Tetragonal Ca2PtSe from first principles

This crystal was derived from Ba2PtSe (P4/mmm) by replacing Ba by Ca.

Method
We optimised the atoms and lattice with plane-wave r2SCAN in VASP, keeping the symmetry. We then ran the hybrid HSE06 (VASP) on the result.

Computing times, on virtual CPUs of a shared Intel Xeon server
Method | k-points | One run
r2SCAN (VASP) | 6×6×4 | not given
MS2 (GPAW) | 6×6×4 | 2 min on 2 CPUs
TM (VASP) | 6×6×4 | not given
DD-RSH-CAM (VASP) | 4×4×3 | not given
HSE06 (VASP) | 4×4×3 | not given
RPA@r2SCAN (VASP) | n/a | not given
One run is the wall time to compute the 4-atom cell from scratch, at fixed geometry with those k-points, plus any analysis of its bands, orbitals and charges, which differs between methods. One run of DD-RSH-CAM (VASP) leaves out the run for its permittivity. Semilocal runs correct the energies, forces and stresses of HSE06 (VASP) for a coarse k-mesh, and a single run's time leaves them out. The RPA's time for a cell covers about twenty starts of its program, on the primitive cell and several k-meshes, which count as one run.

Spin-orbit coupling is left out of the gap, though the crystal holds Pt. A mobility here is the drift mobility that phonons alone allow, with no impurities, defects or alloy disorder; a Hall mobility can be 0.6 to 2 times that. It is from the Boltzmann equation at the r2SCAN geometry, with bands fitted to a separate HSE06 run and spin–orbit coupling added. The phonons and couplings are PBEsol's, as the program for them takes no meta-GGA. The phonons are adjusted to match the speeds of sound and zone-centre vibrations of r2SCAN (VASP), and PBEsol's permittivity is lowered by a rule tuned to measured ones. In tests with r2SCAN the mobility was 0.7 to 1.2 times the highest measured one for the purest crystals (Si, Ge, GaAs and InP). Across 33 crystals this ratio was typically 1.3, as it was with PBEsol, and between 0.8 and 5 in four cases out of five. A change of under about 10% can be numerical. The HSE06 k-mesh is coarse, which can put its gap about 0.05 eV off.

Structure
The crystal is tetragonal (P4/mmm). Its primitive cell in JSON:
{"lattice_angstrom": [[4.1606, 0.0, 0.0], [0.0, 4.1606, 0.0], [0.0, 0.0, 5.8948]], "species": ["Se", "Ca", "Ca", "Pt"], "fractional": [[0.5, 0.5, 0.0], [0.0, 0.0, 0.0], [0.5, 0.5, 0.5], [0.0, 0.0, 0.5]]}

Properties
Band gap (eV): r2SCAN gives 1.35, HSE06 gives 1.57
Formation energy (eV/atom): r2SCAN gives −1.478
Volume per atom (Å³): r2SCAN gives 25.51
Electron mobility at 300 K (mean over directions), in cm²/(V s): r2SCAN gives 271

In r2SCAN the gap is direct; the valence edge is mainly Pt d and Pt s; the conduction edge is mainly Pt p and Ca d. PBEsol+SOC in the program GPAW disagrees on the band gap, giving 0.65 eV. Local-orbital LDA in the program PySCF disagrees on the band gap, giving 0.79 eV.

Stability
At 0 K, r2SCAN finds no imaginary vibration at the zone centre. The RPA's numerical error is about 5 meV per atom in a crystal with a clear gap and 15 in one without, or at times three times that, so it doesn't resolve smaller differences. In RPA@r2SCAN (VASP), at the r2SCAN geometry, this crystal's formation energy from the elements is −1.442 eV/atom.